Relaxed structures: LiNi3Cu3Sn

Biaxial strain was applied to LiNi3Cu3Sn in the (100) plane. Positive strain is tensile. Indices refer to the conventional cell of the ordered crystal (Amm2). On the hexagonal axes of the simpler crystal in which Ni and Cu aren't told apart, (100) is of the type {0001}. The atoms and the rest of the lattice relaxed, so that the only stress is the imposed one.

LiNi3Cu3Sn (Amm2), relaxed in PBEsol (VASP):
{"group": "Amm2", "cell": {"a": 4.174, "b": 5.157, "c": 9.019}, "sites": [["Cu", "2a", 0, 0, 0.8442], ["Cu", "4e", 0.5, 0.2462, 0.9149], ["Li", "2a", 0, 0, 0.3352], ["Ni", "2b", 0.5, 0, 0.1608], ["Ni", "4d", 0, 0.2351, 0.0846], ["Sn", "2b", 0.5, 0, 0.6608]]}

LiNi3Cu3Sn (Amm2), relaxed in LDA (SIESTA):
{"group": "Amm2", "cell": {"a": 4.122, "b": 5.112, "c": 8.939}, "sites": [["Cu", "2a", 0, 0, 0.8464], ["Cu", "4e", 0.5, 0.2463, 0.9142], ["Li", "2a", 0, 0, 0.3352], ["Ni", "2b", 0.5, 0, 0.1612], ["Ni", "4d", 0, 0.2337, 0.0844], ["Sn", "2b", 0.5, 0, 0.6601]]}

LiNi3Cu3Sn (Amm2), -0.8% biaxial strain in the (100) plane, relaxed in r2SCAN (VASP):
{"group": "Amm2", "cell": {"a": 4.212, "b": 5.145, "c": 8.97}, "sites": [["Cu", "2a", 0, 0, 0.8443], ["Cu", "4e", 0.5, 0.246, 0.9141], ["Li", "2a", 0, 0, 0.3361], ["Ni", "2b", 0.5, 0, 0.1605], ["Ni", "4d", 0, 0.2351, 0.0854], ["Sn", "2b", 0.5, 0, 0.6601]]}

LiNi3Cu3Sn (Amm2), -0.8% biaxial strain in the (100) plane, relaxed in PBEsol (VASP):
{"group": "Amm2", "cell": {"a": 4.196, "b": 5.115, "c": 8.947}, "sites": [["Cu", "2a", 0, 0, 0.8438], ["Cu", "4e", 0.5, 0.2465, 0.9146], ["Li", "2a", 0, 0, 0.3355], ["Ni", "2b", 0.5, 0, 0.161], ["Ni", "4d", 0, 0.236, 0.0849], ["Sn", "2b", 0.5, 0, 0.6608]]}

LiNi3Cu3Sn (Amm2), -0.8% biaxial strain in the (100) plane, relaxed in LDA (SIESTA):
{"group": "Amm2", "cell": {"a": 4.145, "b": 5.071, "c": 8.868}, "sites": [["Cu", "2a", 0, 0, 0.8457], ["Cu", "4e", 0.5, 0.2464, 0.9139], ["Li", "2a", 0, 0, 0.3357], ["Ni", "2b", 0.5, 0, 0.1615], ["Ni", "4d", 0, 0.2345, 0.0846], ["Sn", "2b", 0.5, 0, 0.66]]}

LiNi3Cu3Sn (Amm2), -1.6% biaxial strain in the (100) plane, relaxed in r2SCAN (VASP):
{"group": "Amm2", "cell": {"a": 4.235, "b": 5.104, "c": 8.898}, "sites": [["Cu", "2a", 0, 0, 0.8438], ["Cu", "4e", 0.5, 0.2463, 0.9138], ["Li", "2a", 0, 0, 0.3366], ["Ni", "2b", 0.5, 0, 0.1606], ["Ni", "4d", 0, 0.2359, 0.0856], ["Sn", "2b", 0.5, 0, 0.66]]}

LiNi3Cu3Sn (Amm2), -1.6% biaxial strain in the (100) plane, relaxed in PBEsol (VASP):
{"group": "Amm2", "cell": {"a": 4.218, "b": 5.074, "c": 8.875}, "sites": [["Cu", "2a", 0, 0, 0.8435], ["Cu", "4e", 0.5, 0.2469, 0.9142], ["Li", "2a", 0, 0, 0.3358], ["Ni", "2b", 0.5, 0, 0.1611], ["Ni", "4d", 0, 0.2368, 0.0852], ["Sn", "2b", 0.5, 0, 0.6608]]}

LiNi3Cu3Sn (Amm2), -1.6% biaxial strain in the (100) plane, relaxed in LDA (SIESTA):
{"group": "Amm2", "cell": {"a": 4.167, "b": 5.03, "c": 8.797}, "sites": [["Cu", "2a", 0, 0, 0.8452], ["Cu", "4e", 0.5, 0.2467, 0.9137], ["Li", "2a", 0, 0, 0.3359], ["Ni", "2b", 0.5, 0, 0.1616], ["Ni", "4d", 0, 0.2355, 0.0849], ["Sn", "2b", 0.5, 0, 0.6601]]}

LiNi3Cu3Sn (Amm2), -2.4% biaxial strain in the (100) plane, relaxed in r2SCAN (VASP):
{"group": "Amm2", "cell": {"a": 4.257, "b": 5.062, "c": 8.825}, "sites": [["Cu", "2a", 0, 0, 0.8435], ["Cu", "4e", 0.5, 0.2467, 0.9134], ["Li", "2a", 0, 0, 0.3371], ["Ni", "2b", 0.5, 0, 0.1607], ["Ni", "4d", 0, 0.2367, 0.086], ["Sn", "2b", 0.5, 0, 0.6599]]}

LiNi3Cu3Sn (Amm2), -2.4% biaxial strain in the (100) plane, relaxed in PBEsol (VASP):
{"group": "Amm2", "cell": {"a": 4.241, "b": 5.033, "c": 8.803}, "sites": [["Cu", "2a", 0, 0, 0.8432], ["Cu", "4e", 0.5, 0.2473, 0.9139], ["Li", "2a", 0, 0, 0.3361], ["Ni", "2b", 0.5, 0, 0.1612], ["Ni", "4d", 0, 0.2376, 0.0855], ["Sn", "2b", 0.5, 0, 0.6608]]}

LiNi3Cu3Sn (Amm2), -2.4% biaxial strain in the (100) plane, relaxed in LDA (SIESTA):
{"group": "Amm2", "cell": {"a": 4.189, "b": 4.989, "c": 8.725}, "sites": [["Cu", "2a", 0, 0, 0.8448], ["Cu", "4e", 0.5, 0.247, 0.9133], ["Li", "2a", 0, 0, 0.3364], ["Ni", "2b", 0.5, 0, 0.1617], ["Ni", "4d", 0, 0.2363, 0.0853], ["Sn", "2b", 0.5, 0, 0.6599]]}

LiNi3Cu3Sn (Amm2), -2.4% biaxial strain in the (100) plane, other dimensions held, relaxed in r2SCAN (VASP):
{"group": "Amm2", "cell": {"a": 4.19, "b": 5.062, "c": 8.825}, "sites": [["Cu", "2a", 0, 0, 0.8433], ["Cu", "4e", 0.5, 0.2471, 0.9137], ["Li", "2a", 0, 0, 0.3369], ["Ni", "2b", 0.5, 0, 0.1614], ["Ni", "4d", 0, 0.2361, 0.0853], ["Sn", "2b", 0.5, 0, 0.6603]]}

LiNi3Cu3Sn (Amm2), -2.4% biaxial strain in the (100) plane, other dimensions held, relaxed in PBEsol (VASP):
{"group": "Amm2", "cell": {"a": 4.174, "b": 5.033, "c": 8.803}, "sites": [["Cu", "2a", 0, 0, 0.8431], ["Cu", "4e", 0.5, 0.2478, 0.9142], ["Li", "2a", 0, 0, 0.3356], ["Ni", "2b", 0.5, 0, 0.1619], ["Ni", "4d", 0, 0.2372, 0.0849], ["Sn", "2b", 0.5, 0, 0.6612]]}

LiNi3Cu3Sn (Amm2), -2.4% biaxial strain in the (100) plane, other dimensions held, relaxed in LDA (SIESTA):
{"group": "Amm2", "cell": {"a": 4.122, "b": 4.989, "c": 8.725}, "sites": [["Cu", "2a", 0, 0, 0.8447], ["Cu", "4e", 0.5, 0.2476, 0.9136], ["Li", "2a", 0, 0, 0.336], ["Ni", "2b", 0.5, 0, 0.1624], ["Ni", "4d", 0, 0.2357, 0.0847], ["Sn", "2b", 0.5, 0, 0.6604]]}
